Relaxed structures: VNi2Ga

In VNi2Ga, a fraction x of the V atoms was replaced by Zr. Every composition used one cell of 16 atoms with 4 of these sites, and the atoms and the lattice relaxed.

VNi2Ga (Fm-3m), relaxed in r2SCAN (VASP):
{"group": "Fm-3m", "cell": {"a": 5.744}, "sites": [["Ga", "4b", 0, 0, 0.5], ["Ni", "8c", 0.25, 0.25, 0.25], ["V", "4a", 0, 0, 0]]}

VNi2Ga (Fm-3m), relaxed in PBEsol (GPAW):
{"group": "Fm-3m", "cell": {"a": 5.738}, "sites": [["Ga", "4b", 0, 0, 0.5], ["Ni", "8c", 0.25, 0.25, 0.25], ["V", "4a", 0, 0, 0]]}

ZrV3Ni8Ga4 (Pm-3m), relaxed in PBEsol (GPAW):
{"group": "Pm-3m", "cell": {"a": 5.817}, "sites": [["Ga", "1b", 0.5, 0.5, 0.5], ["Ga", "3d", 0, 0, 0.5], ["Ni", "8g", 0.2604, 0.2604, 0.2604], ["V", "3c", 0, 0.5, 0.5], ["Zr", "1a", 0, 0, 0]]}

ZrVNi4Ga2 (P4/mmm), relaxed in r2SCAN (VASP):
{"group": "P4/mmm", "cell": {"a": 4.145, "c": 6.01}, "sites": [["Ga", "1b", 0, 0, 0.5], ["Ga", "1c", 0.5, 0.5, 0], ["Ni", "4i", 0, 0.5, 0.2768], ["V", "1d", 0.5, 0.5, 0.5], ["Zr", "1a", 0, 0, 0]]}

ZrVNi4Ga2 (P4/mmm), relaxed in PBEsol (GPAW):
{"group": "P4/mmm", "cell": {"a": 4.137, "c": 5.981}, "sites": [["Ga", "1b", 0, 0, 0.5], ["Ga", "1c", 0.5, 0.5, 0], ["Ni", "4i", 0, 0.5, 0.2747], ["V", "1d", 0.5, 0.5, 0.5], ["Zr", "1a", 0, 0, 0]]}

Zr3VNi8Ga4 (Pm-3m), relaxed in PBEsol (GPAW):
{"group": "Pm-3m", "cell": {"a": 5.969}, "sites": [["Ga", "1a", 0, 0, 0], ["Ga", "3c", 0, 0.5, 0.5], ["Ni", "8g", 0.2665, 0.2665, 0.2665], ["V", "1b", 0.5, 0.5, 0.5], ["Zr", "3d", 0, 0, 0.5]]}

ZrNi2Ga (Fm-3m), relaxed in r2SCAN (VASP):
{"group": "Fm-3m", "cell": {"a": 6.063}, "sites": [["Ga", "4b", 0, 0, 0.5], ["Ni", "8c", 0.25, 0.25, 0.25], ["Zr", "4a", 0, 0, 0]]}
